Crystal record: Zn4Cu3 (I4/mmm)

This crystal was built from Au4Cu3 (I4/mmm) by replacing Au by Zn.

Structure relaxed by PBEsol in our DFT code. Relaxed separately: the hybrid HSE06 (our DFT code), the machine-learned potential PET-MAD-S 1.6 and optPBE-vdW (VASP).

Computing times, on virtual CPUs of a shared AMD EPYC server
Method | k-points | One run
PBEsol (our DFT code) | 13×13×13 | 62 s on 1 CPU
optPBE-vdW (VASP) | 13×13×13 | not given
r2SCAN (our DFT code) | 13×13×13 | 44 s on 1 CPU
HSE06 (our DFT code) | 11×11×11 | 36 s on 16 CPUs
PET-MAD-S 1.6 | n/a | under 1 s on 1 CPU
One run is the wall time to compute the 7-atom cell from scratch, at fixed geometry with those k-points, plus any analysis of its bands, orbitals and charges, which differs between methods.

The cell's proportions changed by 25% as it relaxed. PBEsol: This metal's shear constants change too much with the k-mesh or smearing to give. HSE06 tends to make a metal's bands too wide and its moments too large, so a GGA is often nearer to measurement. optPBE-vdW is a nonlocal van der Waals functional whose exchange was fitted to molecular dimers. The density of states is a broadened average over interpolated bands, and can be 20% or more from the value at the Fermi level itself.

Tetragonal, I4/mmm (No. 139), with a = 2.992 Å, c = 19.663 Å
Cu 2a (0, 0, 0), 4e (0, 0, 0.2839)
Zn 4e (0, 0, 0.1486), 4e (0, 0, 0.4298)

At 0 K, PET-MAD-S 1.6 finds almost no stiffness against one strain.

Method | Formation energy (eV/atom) | Volume per atom (Å³) | Density of states at E_F (states/eV per atom) | Highest phonon at Γ (cm⁻¹)
PBEsol | −0.059 | 12.58 | 0.24 | 216
HSE06 | −0.082 | 13.36 | 0.19 | n/a
PET-MAD-S 1.6 | −0.088 | 12.73 | n/a | 210
optPBE-vdW | −0.035 | 13.61 | 0.25 | n/a

It has no band gap in PBEsol. It has none in HSE06 either.